Trigonal Sc3WHf3N8 from first principles

This crystal was derived from Sc3CrHf3N8 (R-3m) by replacing Cr by W.

How was it computed?
VASP relaxed the cell in PBEsol, with PBE PAW potentials (N, Sc_sv, Hf_pv, W_sv), a 520 eV cutoff, Gaussian smearing of 0.1 eV. That geometry also served for the hybrid HSE06 (VASP). A copy was also relaxed with the machine-learned potential MACE-MPA-0.

Computing times, on virtual CPUs of a shared Intel Xeon server
Method | k-points | One run
PBEsol (VASP) | 6×6×6 | not given
r2SCAN (Quantum ESPRESSO) | 6×6×6 | 10 min on 16 CPUs
MVS (VASP) | 6×6×6 | not given
HSE06 (VASP) | 6×6×6 | not given
MACE-MPA-0 | n/a | under 1 s on 1 CPU
One run is the wall time to compute the 15-atom cell from scratch, at fixed geometry with those k-points, plus any analysis of its bands, orbitals and charges, which differs between methods. HSE06 (VASP) takes its exact exchange from every second k-point along each axis.

HSE06 tends to make a metal's bands too wide and its moments too large, so a GGA is often nearer to measurement. The density of states is a broadened average over interpolated bands, and can be 20% or more from the value at the Fermi level itself.

What does the calculation predict?
Method | Formation energy (eV/atom) | Volume per atom (Å³) | Bulk modulus (GPa) | Density of states within 0.4 eV of E_F (states/eV per atom)
PBEsol | −1.756 | 11.64 | n/a | 0.28
HSE06 | n/a | n/a | n/a | 0.23
MACE-MPA-0 | −1.640 | 11.88 | 211 | n/a

It has no band gap in PBEsol, and the states at the Fermi level are mainly W d, Sc d, Hf d and N p. It has none in HSE06 either.

What is known of its stability?
At 0 K, MACE-MPA-0 finds no imaginary vibration at the zone centre.

Where are the atoms?
data_Sc3WHf3N8
_symmetry_space_group_name_H-M 'R-3m'
_symmetry_Int_Tables_number 166
_cell_length_a 6.263
_cell_length_b 6.263
_cell_length_c 15.422
_cell_angle_alpha 90
_cell_angle_beta 90
_cell_angle_gamma 120
loop_
_atom_site_label
_atom_site_fract_x
_atom_site_fract_y
_atom_site_fract_z
N1 0 0 0.2513
N2 0.1583 0.3165 0.077
Sc1 0 0.5 0.5
W1 0 0 0
Hf1 0 0.5 0